Relaxed structures: Fe2TiO5

In Fe2TiO5, one Fe atom in 8 was replaced by Mn, Co or Ni. All runs used one cell of 32 atoms, in which the atoms and the lattice relaxed.

Fe2TiO5 (C2/c), spin-polarized, relaxed in HSE06:
{"group": "C2/c", "cell": {"a": 10.137, "b": 5.001, "c": 7.026, "beta": 111.29}, "sites": [["Fe", "8f", 0.1356, 0.495, 0.2284], ["O", "4e", 0, 0.187, 0.75], ["O", "8f", 0.0821, 0.3316, 0.4502], ["O", "8f", 0.1847, 0.1517, 0.1509], ["Ti", "4a", 0, 0, 0]]}

Mn substituting for Fe in Fe2TiO5 (C2/c), 1 in 8, spin-polarized, relaxed in HSE06:
32
Lattice="5.0658 -2.4714 0.0242 -2.5272 -2.5113 -6.567 2.5818 4.9901 -6.5318" pbc="T T T"
O 4.539 -0.987 -11.445
O 2.423 0.749 -10.803
O 4.84 1.666 -10.115
Ti 3.791 0.04 -9.786
O 2.88 -1.656 -9.488
O 0.281 1.716 -8.857
Fe -0.434 0.039 -8.34
Fe 4.662 2.521 -8.296
O 3.212 0.936 -8.165
Fe 1.761 2.508 -8.055
Fe 1.761 -2.482 -8.046
O 1.069 -0.769 -7.541
O 6.175 1.757 -7.491
O 3.525 -1.63 -6.856
O 3.555 3.315 -6.825
Ti -2.5 -2.521 -6.566
Ti 2.516 0.002 -6.522
O 1.513 1.63 -6.262
O 1.61 -3.332 -6.217
O -1.018 -1.755 -5.575
O 4.002 0.837 -5.524
Fe 3.355 -2.516 -5.039
Mn 3.253 2.491 -5.049
O 1.917 -0.925 -4.904
Fe 0.496 -2.526 -4.768
Fe 5.521 0.012 -4.754
O 4.852 -1.706 -4.232
O 2.257 1.65 -3.604
Ti 1.277 0.005 -3.26
O 0.323 -1.648 -2.941
O 2.768 -0.749 -2.264
O 0.655 0.933 -1.634

Mn substituting for Fe in Fe2TiO5 (C2/c), 1 in 8, spin-polarized, relaxed in PBEsol:
32
Lattice="4.9707 -2.4722 0.0135 -2.4516 -2.4832 -6.5456 2.525 4.9457 -6.5225" pbc="T T T"
O 4.472 -0.966 -11.42
O 2.217 0.665 -10.825
O 4.729 1.65 -10.14
Ti 3.719 0.006 -9.787
O 2.806 -1.678 -9.451
O 0.295 1.716 -8.814
Fe -0.4 0.044 -8.354
Fe 4.571 2.489 -8.314
O 3.138 0.912 -8.175
Fe 1.737 -2.442 -7.991
Fe 1.741 2.514 -8.013
O 1.032 -0.762 -7.519
O 6.019 1.702 -7.505
O 3.526 -1.642 -6.844
O 3.532 3.278 -6.806
Ti -2.411 -2.454 -6.548
Ti 2.538 -0.04 -6.514
O 1.549 -3.304 -6.196
O 1.593 1.701 -6.169
O -0.947 -1.725 -5.533
O 3.984 0.847 -5.538
Mn 3.178 2.443 -5.12
Fe 3.302 -2.528 -5.044
O 1.91 -0.889 -4.896
Fe 0.483 -2.583 -4.706
Fe 5.434 -0.016 -4.702
O 4.742 -1.698 -4.241
O 2.282 1.659 -3.622
Ti 1.269 -0.007 -3.276
O 0.286 -1.659 -2.937
O 2.752 -0.777 -2.257
O 0.655 0.912 -1.634

Mn substituting for Fe in Fe2TiO5 (C2/c), 1 in 8, spin-polarized, relaxed in r2SCAN:
32
Lattice="5.0522 -2.4759 0.0311 -2.5263 -2.5098 -6.5769 2.5622 4.9913 -6.536" pbc="T T T"
O 4.513 -0.978 -11.448
O 2.357 0.742 -10.82
O 4.813 1.669 -10.127
Ti 3.757 0.032 -9.796
O 2.843 -1.664 -9.494
O 0.275 1.713 -8.862
Fe -0.435 0.039 -8.353
Fe 4.641 2.516 -8.303
O 3.187 0.931 -8.175
Fe 1.739 2.512 -8.056
Fe 1.738 -2.48 -8.048
O 1.045 -0.775 -7.545
O 6.133 1.743 -7.493
O 3.526 -1.634 -6.856
O 3.551 3.314 -6.824
Ti -2.494 -2.509 -6.578
Ti 2.514 -0.007 -6.523
O 1.509 1.651 -6.253
O 1.581 -3.329 -6.222
O -1.01 -1.743 -5.579
O 3.999 0.848 -5.532
Mn 3.24 2.492 -5.062
Fe 3.344 -2.521 -5.036
O 1.911 -0.915 -4.905
Fe 0.481 -2.542 -4.764
Fe 5.5 0.005 -4.748
O 4.822 -1.701 -4.23
O 2.268 1.656 -3.607
Ti 1.269 -0.001 -3.267
O 0.302 -1.654 -2.943
O 2.769 -0.764 -2.261
O 0.653 0.931 -1.635

Co substituting for Fe in Fe2TiO5 (C2/c), 1 in 8, spin-polarized, relaxed in HSE06:
32
Lattice="5.0693 -2.517 0.0106 -2.489 -2.5121 -6.5434 2.5544 4.9871 -6.5108" pbc="T T T"
Ti 5.121 -0.049 -12.997
O 4.479 -0.932 -11.417
O 2.353 0.724 -10.777
O 4.796 1.643 -10.102
Ti 3.803 -0.008 -9.785
O 2.903 -1.698 -9.464
O 0.26 1.738 -8.808
Fe -0.412 0.02 -8.329
Fe 4.639 2.489 -8.268
O 3.206 0.928 -8.149
Fe 1.79 -2.497 -8.021
Fe 1.761 2.493 -8.006
O 1.092 -0.778 -7.531
O 6.161 1.709 -7.5
O 3.532 -1.685 -6.854
O 3.533 3.302 -6.787
Ti 2.57 -0.039 -6.5
O 1.619 -3.372 -6.213
O 1.607 1.638 -6.194
O -1.001 -1.743 -5.551
O 4.067 0.718 -5.537
Co 3.317 2.411 -5.06
Fe 3.365 -2.546 -5.032
O 1.928 -0.954 -4.898
Fe 0.499 -2.549 -4.765
Fe 5.576 -0.049 -4.735
O 4.876 -1.767 -4.235
O 2.265 1.678 -3.628
Ti 1.257 -0.021 -3.227
O 0.327 -1.658 -2.937
O 2.767 -0.774 -2.269
O 0.665 0.933 -1.642

Co substituting for Fe in Fe2TiO5 (C2/c), 1 in 8, spin-polarized, relaxed in PBEsol:
32
Lattice="4.9726 -2.4764 0.0157 -2.4471 -2.47 -6.5361 2.5154 4.9389 -6.5185" pbc="T T T"
O 4.404 -0.906 -11.412
O 2.277 0.746 -10.783
O 4.75 1.666 -10.103
Ti 3.723 0.017 -9.792
O 2.8 -1.667 -9.442
O 0.299 1.701 -8.801
Fe -0.403 0.048 -8.339
Fe 4.546 2.508 -8.312
O 3.157 0.918 -8.141
Fe 1.754 -2.426 -7.97
Fe 1.731 2.504 -7.997
O 1.032 -0.761 -7.518
O 5.995 1.697 -7.507
O 3.503 -1.665 -6.86
O 3.516 3.27 -6.855
Ti 2.54 0.012 -6.489
Ti 2.512 4.917 -6.495
O 1.555 -3.292 -6.187
O 1.555 1.664 -6.185
O -0.947 -1.707 -5.531
O 4.057 0.734 -5.508
Fe 3.296 -2.515 -5.062
Co 3.249 2.394 -5.112
O 1.893 -0.913 -4.891
Fe 0.486 -2.525 -4.726
Fe 5.48 -0.047 -4.678
O 4.742 -1.705 -4.248
O 2.221 1.676 -3.61
Ti 1.249 0 -3.239
O 0.276 -1.656 -2.937
O 2.76 -0.771 -2.259
O 0.64 0.906 -1.63

Co substituting for Fe in Fe2TiO5 (C2/c), 1 in 8, spin-polarized, relaxed in r2SCAN:
32
Lattice="5.0595 -2.5173 0.0223 -2.498 -2.51 -6.5551 2.5342 4.9871 -6.5129" pbc="T T T"
Ti 5.082 -0.045 -13.006
O 4.442 -0.917 -11.42
O 2.311 0.743 -10.772
O 4.782 1.65 -10.1
Ti 3.77 -0.007 -9.795
O 2.861 -1.702 -9.467
O 0.251 1.724 -8.817
Fe -0.425 0.019 -8.342
Fe 4.614 2.491 -8.267
O 3.184 0.926 -8.147
Fe 1.76 -2.487 -8.021
Fe 1.729 2.491 -8.01
O 1.057 -0.784 -7.536
O 6.118 1.697 -7.495
O 3.524 -1.691 -6.856
O 3.527 3.296 -6.79
Ti 2.562 -0.029 -6.5
O 1.586 -3.365 -6.215
O 1.573 1.643 -6.199
O -0.997 -1.73 -5.56
O 4.068 0.722 -5.535
Co 3.302 2.411 -5.062
Fe 3.354 -2.546 -5.031
O 1.915 -0.946 -4.897
Fe 0.481 -2.549 -4.769
Fe 5.554 -0.054 -4.722
O 4.845 -1.758 -4.227
O 2.268 1.686 -3.624
Ti 1.246 -0.028 -3.228
O 0.303 -1.663 -2.94
O 2.77 -0.786 -2.263
O 0.661 0.925 -1.64

Ni substituting for Fe in Fe2TiO5 (C2/c), 1 in 8, spin-polarized, relaxed in HSE06:
32
Lattice="5.0145 -2.4861 -0.0156 -2.4447 -2.5163 -6.5583 2.6117 5.0259 -6.5756" pbc="T T T"
O 4.495 -0.914 -11.509
O 2.424 0.783 -10.821
O 4.85 1.703 -10.202
Ti 3.813 0.088 -9.852
O 2.909 -1.637 -9.523
O 0.35 1.75 -8.856
Fe -0.368 0.078 -8.371
Fe 4.689 2.559 -8.377
O 3.277 0.976 -8.19
Fe 1.839 2.529 -8.072
Fe 1.823 -2.492 -8.041
O 1.143 -0.734 -7.575
O 6.171 1.767 -7.589
O 3.594 3.397 -6.962
O 3.54 -1.667 -6.93
Ti 2.558 -0.014 -6.523
Ti 2.604 4.935 -6.496
O 1.618 -3.336 -6.25
O 1.706 1.664 -6.23
O -0.977 -1.739 -5.586
O 4.247 0.651 -5.525
Fe 3.326 -2.521 -5.117
Ni 3.341 2.454 -5.149
O 1.952 -0.913 -4.957
Fe 0.51 -2.553 -4.802
Fe 5.614 -0.027 -4.693
O 4.842 -1.687 -4.329
O 2.117 1.724 -3.677
Ti 1.221 -0.008 -3.199
O 0.302 -1.641 -2.993
O 2.765 -0.726 -2.332
O 0.634 0.938 -1.664

Ni substituting for Fe in Fe2TiO5 (C2/c), 1 in 8, spin-polarized, relaxed in PBEsol:
32
Lattice="4.9417 -2.4608 -0.0051 -2.4153 -2.4759 -6.5449 2.5457 4.9452 -6.5491" pbc="T T T"
O 4.416 -0.921 -11.464
O 2.302 0.744 -10.826
O 4.776 1.67 -10.176
Ti 3.712 0.041 -9.84
O 2.794 -1.646 -9.465
O 0.349 1.694 -8.823
Fe 4.595 2.519 -8.382
Fe -0.364 0.063 -8.34
O 3.188 0.922 -8.173
Fe 1.779 -2.425 -7.984
Fe 1.779 2.498 -8.033
O 6.014 1.704 -7.561
O 1.073 -0.748 -7.53
O 3.52 -1.66 -6.89
O 3.551 3.303 -6.927
Ti 2.571 0.028 -6.496
Ti 2.564 4.882 -6.524
O 1.558 -3.271 -6.224
O 1.614 1.677 -6.197
O -0.936 -1.697 -5.546
O 4.13 0.7 -5.517
Ni 3.224 2.409 -5.154
Fe 3.269 -2.497 -5.1
O 1.917 -0.893 -4.915
Fe 0.495 -2.529 -4.761
Fe 5.5 -0.026 -4.653
O 4.729 -1.664 -4.301
O 2.138 1.706 -3.642
Ti 1.232 -0.011 -3.24
O 0.271 -1.653 -2.969
O 2.767 -0.747 -2.298
O 0.635 0.905 -1.635

Ni substituting for Fe in Fe2TiO5 (C2/c), 1 in 8, spin-polarized, relaxed in r2SCAN:
32
Lattice="5.0021 -2.4844 -0.0022 -2.4544 -2.5111 -6.5651 2.5854 5.0178 -6.5696" pbc="T T T"
O 4.469 -0.91 -11.495
O 2.36 0.772 -10.827
O 4.82 1.697 -10.192
Ti 3.776 0.073 -9.855
O 2.86 -1.644 -9.51
O 0.333 1.732 -8.856
Fe -0.38 0.064 -8.371
Fe 4.66 2.551 -8.367
O 3.239 0.963 -8.185
Fe 1.803 2.523 -8.072
Fe 1.787 -2.477 -8.032
O 1.104 -0.741 -7.564
O 6.122 1.748 -7.571
O 3.533 -1.664 -6.915
O 3.587 3.378 -6.94
Ti 2.565 0.004 -6.518
Ti 2.597 4.943 -6.518
O 1.584 -3.324 -6.245
O 1.664 1.684 -6.22
O -0.972 -1.723 -5.586
O 4.19 0.698 -5.528
Fe 3.311 -2.515 -5.1
Ni 3.298 2.449 -5.141
O 1.933 -0.905 -4.942
Fe 0.488 -2.559 -4.799
Fe 5.573 -0.015 -4.684
O 4.802 -1.679 -4.309
O 2.139 1.723 -3.66
Ti 1.225 -0.015 -3.225
O 0.282 -1.651 -2.989
O 2.768 -0.745 -2.321
O 0.633 0.926 -1.654
